Relaxed structures: SiC

Films of SiC with (10-10) faces were cut to different thicknesses. Hydrogen caps every broken bond. The in-plane lattice was held at the bulk's, and all atoms relaxed.

The (10-10) surface of SiC (P63mc), 5.3 Å film, hydrogen-capped, relaxed in LDA (Quantum ESPRESSO):
12
Lattice="3.0556 0 0 0 5.0148 0 0 0 19.3102" pbc="T T F"
H 1.528 2.974 6.482
H 1.528 0.264 6.878
C 1.528 0.637 7.924
Si 1.528 2.505 7.913
C 0 3.14 8.775
Si 0 5.014 8.77
C 0 0.632 10.535
Si 0 2.507 10.54
C 1.528 3.145 11.386
Si 1.528 5.013 11.397
H 1.528 2.771 12.432
H 1.528 0.466 12.828

The (10-10) surface of SiC (P63mc), 8.0 Å film, hydrogen-capped, relaxed in LDA (Quantum ESPRESSO):
16
Lattice="3.0556 0 0 0 5.0148 0 0 0 21.9637" pbc="T T F"
H 1.528 2.971 6.485
H 1.528 0.261 6.882
C 1.528 0.635 7.928
Si 1.528 2.502 7.916
C 0 3.139 8.777
Si 0 5.013 8.775
C 0 0.631 10.539
Si 0 2.516 10.543
Si 1.528 0.009 11.421
C 1.528 3.138 11.424
C 1.528 0.631 13.187
Si 1.528 2.506 13.188
C 0 3.142 14.036
Si 0 5.009 14.047
H 0 2.769 15.082
H 0 0.464 15.478

The (10-10) surface of SiC (P63mc), 10.6 Å film, hydrogen-capped, relaxed in LDA (Quantum ESPRESSO):
20
Lattice="3.0556 0 0 0 5.0148 0 0 0 24.6171" pbc="T T F"
H 1.528 2.97 6.489
H 1.528 0.26 6.885
C 1.528 0.633 7.931
Si 1.528 2.5 7.92
C 0 3.137 8.78
Si 0 5.012 8.779
C 0 0.63 10.542
Si 0 2.514 10.546
Si 1.528 0.009 11.426
C 1.528 3.138 11.426
C 1.528 0.631 13.191
Si 1.528 2.516 13.192
Si 0 0.007 14.071
C 0 3.137 14.075
C 0 0.63 15.837
Si 0 2.504 15.838
C 1.528 3.14 16.686
Si 1.528 5.008 16.698
H 1.528 2.767 17.732
H 1.528 0.462 18.128

The (10-10) surface of SiC (P63mc), 13.3 Å film, hydrogen-capped, relaxed in LDA (Quantum ESPRESSO):
24
Lattice="3.0556 0 0 0 5.0148 0 0 0 27.2706" pbc="T T F"
H 1.528 2.968 6.492
H 1.528 0.258 6.888
C 1.528 0.632 7.934
Si 1.528 2.499 7.923
C 0 3.136 8.783
Si 0 5.011 8.782
C 0 0.628 10.545
Si 0 2.513 10.549
Si 1.528 0.008 11.429
C 1.528 3.137 11.429
C 1.528 0.63 13.194
Si 1.528 2.515 13.194
Si 0 0.007 14.076
C 0 3.137 14.077
C 0 0.63 15.841
Si 0 2.515 15.842
Si 1.528 0.005 16.722
C 1.528 3.136 16.725
C 1.528 0.629 18.488
Si 1.528 2.503 18.489
C 0 3.139 19.337
Si 0 5.007 19.348
H 0 2.766 20.383
H 0 0.461 20.779
